Relaxed structures: Ge3N4

In Ge3N4, one N atom in 16 was replaced by C, O or S. All runs used one cell of 28 atoms, in which the atoms and the lattice relaxed.

C substituting for N in Ge3N4 (I-43d), 1 in 16, spin-polarized, relaxed in PBE (GPAW):
{"group": "R3", "cell": {"a": 9.835, "c": 11.877}, "sites": [["C", "3a", 0, 0, 0.2219], ["Ge", "9b", 0.0407, 0.2084, 0.9596], ["Ge", "9b", 0.0413, 0.8288, 0.209], ["Ge", "9b", 0.0422, 0.8351, 0.7087], ["Ge", "9b", 0.0429, 0.21, 0.4571], ["N", "3a", 0, 0, 0.4641], ["N", "3a", 0, 0, 0.7216], ["N", "3a", 0, 0, 0.9809], ["N", "9b", 0.0129, 0.5328, 0.0091], ["N", "9b", 0.0141, 0.4818, 0.7583], ["N", "9b", 0.0179, 0.4822, 0.2591], ["N", "9b", 0.0217, 0.5382, 0.5097]]}

O substituting for N in Ge3N4 (I-43d), 1 in 16, relaxed in PBE (GPAW):
{"group": "R3", "cell": {"a": 9.832, "c": 11.982}, "sites": [["Ge", "9b", 0.0407, 0.2076, 0.9586], ["Ge", "9b", 0.0422, 0.2087, 0.4581], ["Ge", "9b", 0.0425, 0.8266, 0.2086], ["Ge", "9b", 0.0429, 0.8354, 0.7084], ["N", "3a", 0, 0, 0.4694], ["N", "3a", 0, 0, 0.723], ["N", "3a", 0, 0, 0.9777], ["N", "9b", 0.0155, 0.5344, 0.0096], ["N", "9b", 0.0166, 0.4818, 0.7584], ["N", "9b", 0.0174, 0.4823, 0.2586], ["N", "9b", 0.0184, 0.5347, 0.5088], ["O", "3a", 0, 0, 0.2224]]}

S substituting for N in Ge3N4 (I-43d), 1 in 16, relaxed in PBE (GPAW):
{"group": "R3", "cell": {"a": 9.967, "c": 12.066}, "sites": [["Ge", "9b", 0.0393, 0.2062, 0.9593], ["Ge", "9b", 0.0473, 0.8427, 0.7081], ["Ge", "9b", 0.0476, 0.209, 0.4563], ["Ge", "9b", 0.0477, 0.8026, 0.2053], ["N", "3a", 0, 0, 0.4795], ["N", "3a", 0, 0, 0.7258], ["N", "3a", 0, 0, 0.9769], ["N", "9b", 0.006, 0.5328, 0.0104], ["N", "9b", 0.008, 0.4764, 0.7552], ["N", "9b", 0.0176, 0.4822, 0.2583], ["N", "9b", 0.024, 0.537, 0.5082], ["S", "3a", 0, 0, 0.2345]]}
